Relaxed structures: MgZn2O3

In MgZn2O3, every Zn atom was replaced by Co, Cu or Cd. Each began in the structure of MgZn2O3, and the atoms and the lattice relaxed within its symmetry.

MgCo2O3 (Imm2), spin-polarized, not the ground state, relaxed in PBEsol (SIESTA):
{"group": "Imm2", "cell": {"a": 3.265, "b": 9.79, "c": 4.266}, "sites": [["Co", "4d", 0, 0.3267, 0.0058], ["Mg", "2a", 0, 0, 0.9881], ["O", "2b", 0, 0.5, 0.2314], ["O", "4d", 0, 0.1649, 0.2594]]}

MgCu2O3 (Imm2), spin-polarized, relaxed in PBE (VASP):
{"group": "Imm2", "cell": {"a": 3.345, "b": 9.954, "c": 4.276}, "sites": [["Cu", "4d", 0, 0.3302, 0.9996], ["Mg", "2a", 0, 0, 0.9912], ["O", "2b", 0, 0.5, 0.2457], ["O", "4d", 0, 0.1653, 0.2569]]}

MgCd2O3 (Imm2), relaxed in PBE (VASP):
{"group": "Imm2", "cell": {"a": 3.475, "b": 10.546, "c": 4.995}, "sites": [["Cd", "4d", 0, 0.3366, 0.9957], ["Mg", "2a", 0, 0, 0.0023], ["O", "2b", 0, 0.5, 0.7093], ["O", "4d", 0, 0.1538, 0.7735]]}

MgCd2O3 (Imm2), relaxed in PBEsol (SIESTA):
{"group": "Imm2", "cell": {"a": 3.451, "b": 10.446, "c": 4.929}, "sites": [["Cd", "4d", 0, 0.3362, 0.004], ["Mg", "2a", 0, 0, 0.9971], ["O", "2b", 0, 0.5, 0.2866], ["O", "4d", 0, 0.1551, 0.2292]]}
